Computed properties of HfPdCu (I4mm)

The starting structure is a calculated one from the Alexandria database (agm001833849).

The geometry is from r2SCAN (our DFT code, 500 eV cutoff) under symmetry constraints. Single-point runs followed with the hybrid HSE06 (our DFT code). Values from PBEsol (our DFT code) and the machine-learned potential PET-OMat-S follow a separate relaxation.

Computing times, on virtual CPUs of a shared AMD EPYC server
Method | k-points | One run
r2SCAN (our DFT code) | 11×11×11 | 48 s on 1 CPU
r2SCAN (VASP) | 11×11×11 | not given
PBEsol (our DFT code) | 11×11×11 | 26 s on 1 CPU
OFR2 (VASP) | 11×11×11 | not given
r2SCAN+SOC (our DFT code) | 11×11×11 | 2.5 min on 1 CPU
HSE06 (our DFT code) | 10×10×10 | 38 s on 6 CPUs
HSEsol (our DFT code) | 10×10×10 | 45 s on 6 CPUs
PET-OMat-S | n/a | under 1 s on 1 CPU
One run is the wall time to compute the 3-atom cell from scratch, at fixed geometry with those k-points, plus any analysis of its bands, orbitals and charges, which differs between methods.

The Fermi velocity is from interpolated bands, which at times puts it 10 to 20% too low. HSE06 tends to make a metal's bands too wide and its moments too large, so a GGA is often nearer to measurement. The density of states is a broadened average over interpolated bands, and can be 20% or more from the value at the Fermi level itself.

Tetragonal, I4mm (No. 107), with a = 3.379 Å, c = 8.358 Å
Cu 2a (0, 0, 0.333)
Pd 2a (0, 0, 0.667)
Hf 2a (0, 0, 0.999)

Property | r2SCAN | HSE06 | PBEsol | PET-OMat-S
Formation energy (eV/atom) | −0.546 | n/a | −0.540 | −0.550
Volume per atom (Å³) | 15.90 | n/a | 15.62 | 16.14
Bulk modulus (GPa) | n/a | n/a | 168 | 148
Density of states at E_F (states/eV per atom) | 0.36 | 0.29 | 0.40 | n/a
Shear modulus (GPa) | n/a | n/a | 62 | 58
Highest phonon at Γ (cm⁻¹) | n/a | n/a | 197 | 186
Mean Fermi velocity (10⁵ m/s) | 5.4 | 6.5 | 4.9 | n/a

It has no band gap in r2SCAN. It has none in HSE06 or HSEsol either.

At 0 K, PBEsol finds no imaginary vibration at the zone centre.